Relaxed structures: Hf2TaGe6

One point defect at a time was put into Hf2TaGe6: Ge vacancy (next to 5 Ge, 4 Hf and 1 Ta); Hf vacancy. The perfect cell has 36 atoms. Its lattice was held, and the atoms relaxed.

A neutral Ge vacancy (next to 5 Ge, 4 Hf and 1 Ta) in Hf2TaGe6 (C222), 36-atom cell, relaxed in r2SCAN:
35
Lattice="-5.0431 0 -6.9022 5.0431 0 -6.9022 -5.0431 -8.789 0" pbc="T T T"
Ta -5.041 -8.781 -13.774
Ta -2.514 -4.387 -13.794
Ge -3.831 -8.031 -11.54
Ge -3.826 -5.098 -11.539
Ge -1.207 -3.693 -11.534
Ge -1.32 -0.699 -11.53
Ge -6.334 -8.083 -9.216
Ge -1.236 -8.073 -9.151
Hf -3.783 -6.598 -9.214
Ge -6.263 -5.072 -9.186
Ge -1.228 -5.126 -9.165
Ge -3.788 -3.694 -9.165
Ge 1.215 -3.71 -9.177
Hf -1.257 -2.203 -9.219
Ge 1.314 -0.763 -9.233
Ge -3.762 -0.75 -9.15
Ta -4.994 -8.781 -7.026
Ge -7.528 -7.386 -6.862
Ge -2.523 -7.364 -6.908
Ge 0.01 -5.854 -6.894
Ge -5.036 -5.834 -6.895
Ta -2.51 -4.412 -6.899
Ge -5.019 -2.919 -6.913
Ge 0 -2.884 -6.889
Ge 2.538 -1.46 -6.9
Ge -2.425 -1.425 -6.827
Ge -1.264 -3.513 -4.661
Ge -3.988 -8.189 -4.599
Hf -6.316 -6.579 -4.587
Hf -1.307 -6.553 -4.609
Ge -3.804 -5.12 -4.627
Hf -3.803 -2.216 -4.606
Hf 1.299 -2.228 -4.591
Hf -3.746 -6.604 -2.281
Hf -1.256 -2.195 -2.298

A neutral Ge vacancy (next to 5 Ge, 4 Hf and 1 Ta) in Hf2TaGe6 (C222), 36-atom cell, relaxed in PBEsol:
35
Lattice="-5.0076 0 -6.8833 5.0076 0 -6.8833 -5.0076 -8.7177 0" pbc="T T T"
Ta -5.005 -8.713 -13.738
Ge -3.79 -7.976 -11.503
Ge -3.797 -5.059 -11.504
Ge -1.208 -3.66 -11.499
Ge -1.306 -0.696 -11.493
Ge -6.283 -8.013 -9.186
Hf -3.755 -6.544 -9.188
Ge -6.225 -5.036 -9.167
Ge 1.216 -3.673 -9.155
Hf -1.25 -2.187 -9.191
Ge 1.29 -0.754 -9.193
Ge -1.227 -5.088 -9.147
Ge -3.758 -3.657 -9.146
Ge -3.731 -0.744 -9.12
Ta -4.967 -8.711 -6.984
Ge -7.482 -7.309 -6.855
Ge -2.505 -7.299 -6.886
Ge -5 -5.792 -6.878
Ge 0.007 -5.811 -6.879
Ta -7.502 -4.353 -6.877
Ta -2.494 -4.374 -6.882
Ge -4.985 -2.89 -6.897
Ge 0.003 -2.872 -6.875
Ge 2.52 -1.452 -6.881
Ge -2.404 -1.411 -6.799
Ge -3.94 -8.107 -4.585
Hf -6.273 -6.535 -4.578
Hf -1.294 -6.506 -4.593
Ge -3.775 -5.079 -4.615
Ge -1.259 -3.503 -4.645
Hf -3.773 -2.191 -4.589
Hf 1.275 -2.201 -4.579
Ge -6.233 -8.017 -2.258
Hf -3.723 -6.546 -2.282
Hf -1.249 -2.17 -2.302

A neutral Hf vacancy in Hf2TaGe6 (C222), 36-atom cell, relaxed in r2SCAN:
{"group": "C2", "cell": {"a": 10.086, "b": 13.804, "c": 10.133, "beta": 119.85}, "sites": [["Ge", "4c", 0.0833, 0.1684, 0.1595], ["Ge", "4c", 0.0856, 0.1646, 0.6718], ["Ge", "4c", 0.0875, 0.6653, 0.6678], ["Ge", "4c", 0.0895, 0.6653, 0.17], ["Ge", "4c", 0.1545, 0.4925, 0.0812], ["Ge", "4c", 0.1655, 0.3367, 0.3271], ["Ge", "4c", 0.1656, 0.0009, 0.5833], ["Ge", "4c", 0.1678, 0.3363, 0.8305], ["Ge", "4c", 0.168, 0.8348, 0.832], ["Ge", "4c", 0.1681, 0.9997, 0.0839], ["Ge", "4c", 0.1689, 0.4999, 0.5859], ["Ge", "4c", 0.1689, 0.8348, 0.3309], ["Hf", "2a", 0, 0.8339, 0], ["Hf", "2b", 0, 0.3323, 0.5], ["Hf", "2b", 0, 0.8337, 0.5], ["Hf", "4c", 0.2452, 0.6647, 0.9985], ["Hf", "4c", 0.2472, 0.1674, 0.4967], ["Ta", "4c", 0.0001, 0.5033, 0.2529], ["Ta", "4c", 0.0034, 0.9991, 0.7541]]}

A neutral Hf vacancy in Hf2TaGe6 (C222), 36-atom cell, relaxed in PBEsol:
{"group": "C2", "cell": {"a": 10.015, "b": 13.767, "c": 10.054, "beta": 119.87}, "sites": [["Ge", "4c", 0.0824, 0.1692, 0.1594], ["Ge", "4c", 0.0851, 0.1649, 0.6714], ["Ge", "4c", 0.0869, 0.6655, 0.6676], ["Ge", "4c", 0.0892, 0.6652, 0.1699], ["Ge", "4c", 0.1555, 0.4924, 0.081], ["Ge", "4c", 0.1655, 0.3367, 0.3279], ["Ge", "4c", 0.1656, 0.0011, 0.5833], ["Ge", "4c", 0.1668, 0.336, 0.8319], ["Ge", "4c", 0.1674, 0.8341, 0.8323], ["Ge", "4c", 0.1678, 0.9998, 0.0839], ["Ge", "4c", 0.1686, 0.8347, 0.3312], ["Ge", "4c", 0.1689, 0.4999, 0.5857], ["Hf", "2a", 0, 0.8337, 0], ["Hf", "2b", 0, 0.3324, 0.5], ["Hf", "2b", 0, 0.8337, 0.5], ["Hf", "4c", 0.2452, 0.6644, 0.9986], ["Hf", "4c", 0.2472, 0.1675, 0.4966], ["Ta", "4c", 0.0002, 0.5033, 0.253], ["Ta", "4c", 0.0036, 0.999, 0.754]]}
